Relaxed structures: LaNbO4

Films of LaNbO4 with (001) faces were cut to different thicknesses. Each has the bulk's composition, and bare surfaces. The in-plane lattice was held at the bulk's, and all atoms relaxed.

LaNbO4 (I41/a), relaxed in WC (SIESTA):
{"group": "I4_1/a", "origin": 2, "cell": {"a": 5.381, "c": 11.508}, "sites": [["La", "4b", 0, 0.25, 0.625], ["Nb", "4a", 0, 0.25, 0.125], ["O", "16f", 0.1662, 0.4924, 0.213]]}

The (001) surface of LaNbO4 (I41/a), 5.7 Å film, relaxed in PBEsol (VASP):
12
Lattice="5.368 0 0 0 5.368 0 0 0 17.8756" pbc="T T F"
O 4.276 1.007 6.644
O 1.092 4.361 6.644
La 2.684 2.684 7.489
Nb 0 0 7.699
O 1.157 1.314 8.524
O 4.211 4.054 8.524
O 3.841 1.314 9.351
O 1.527 4.054 9.351
Nb 2.684 0 10.176
La 0 2.684 10.386
O 1.592 1.007 11.232
O 3.776 4.361 11.232

The (001) surface of LaNbO4 (I41/a), 5.7 Å film, relaxed in WC (SIESTA):
12
Lattice="5.3805 0 0 0 5.3805 0 0 0 17.8756" pbc="T T F"
O 4.301 1.012 6.631
O 1.08 4.368 6.631
La 2.69 2.69 7.48
Nb 0 0 7.713
O 1.179 1.311 8.544
O 4.202 4.07 8.544
O 3.869 1.311 9.331
O 1.511 4.07 9.331
Nb 2.69 0 10.163
La 0 2.69 10.396
O 1.611 1.012 11.244
O 3.77 4.368 11.244

The (001) surface of LaNbO4 (I41/a), 8.6 Å film, relaxed in PBEsol (VASP):
18
Lattice="5.368 0 0 0 5.368 0 0 0 20.7468" pbc="T T F"
O 4.219 0.963 6.64
O 1.149 4.405 6.64
La 2.684 2.684 7.509
Nb 0 0 7.677
O 1.041 1.389 8.514
O 4.327 3.979 8.514
O 3.679 1.226 9.365
O 1.689 4.142 9.365
Nb 2.684 0 10.373
La 0 2.684 10.373
O 1.458 0.995 11.381
O 3.91 4.373 11.381
O 4.073 1.643 12.232
O 1.295 3.725 12.232
Nb 2.684 2.684 13.07
La 0 0 13.238
O 1.721 1.535 14.107
O 3.647 3.833 14.107

The (001) surface of LaNbO4 (I41/a), 8.6 Å film, relaxed in WC (SIESTA):
18
Lattice="5.3805 0 0 0 5.3805 0 0 0 20.7468" pbc="T T F"
O 4.243 0.966 6.632
O 1.137 4.415 6.632
La 2.69 2.69 7.5
Nb 0 0 7.697
O 1.061 1.393 8.534
O 4.32 3.988 8.534
O 3.71 1.213 9.351
O 1.671 4.168 9.351
Nb 2.69 0 10.373
La 0 2.69 10.373
O 1.478 1.019 11.396
O 3.903 4.361 11.396
O 4.083 1.629 12.213
O 1.298 3.751 12.213
Nb 2.69 2.69 13.05
La 0 0 13.247
O 1.724 1.553 14.115
O 3.656 3.827 14.115

The (001) surface of LaNbO4 (I41/a), 11.5 Å film, relaxed in PBEsol (VASP):
24
Lattice="5.368 0 0 0 5.368 0 0 0 23.6184" pbc="T T F"
O 4.234 0.979 6.63
O 1.134 4.389 6.63
La 2.684 2.684 7.51
Nb 0 0 7.667
O 1.06 1.352 8.533
O 4.308 4.016 8.533
O 3.672 1.294 9.351
O 1.696 4.074 9.351
Nb 2.684 0 10.298
La 0 2.684 10.386
O 1.401 0.855 11.337
O 3.967 4.513 11.337
O 3.967 1.829 12.281
O 1.401 3.539 12.281
La 0 0 13.232
Nb 2.684 2.684 13.321
O 1.696 1.39 14.268
O 3.672 3.978 14.268
O 4.308 1.332 15.086
O 1.06 4.036 15.086
Nb 0 2.684 15.951
La 2.684 0 16.109
O 1.134 1.705 16.988
O 4.234 3.663 16.988

The (001) surface of LaNbO4 (I41/a), 11.5 Å film, relaxed in WC (SIESTA):
24
Lattice="5.3805 0 0 0 5.3805 0 0 0 23.6184" pbc="T T F"
O 4.265 0.986 6.623
O 1.116 4.395 6.623
La 2.69 2.69 7.5
Nb 0 0 7.69
O 1.091 1.346 8.559
O 4.29 4.035 8.559
O 3.709 1.292 9.328
O 1.671 4.088 9.328
Nb 2.69 0 10.275
La 0 2.69 10.393
O 1.411 0.854 11.338
O 3.969 4.526 11.338
O 3.969 1.836 12.28
O 1.411 3.545 12.28
La 0 0 13.226
Nb 2.69 2.69 13.344
O 1.671 1.398 14.29
O 3.709 3.983 14.29
O 4.29 1.345 15.06
O 1.091 4.036 15.06
Nb 0 2.69 15.928
La 2.69 0 16.118
O 1.116 1.704 16.995
O 4.265 3.676 16.995
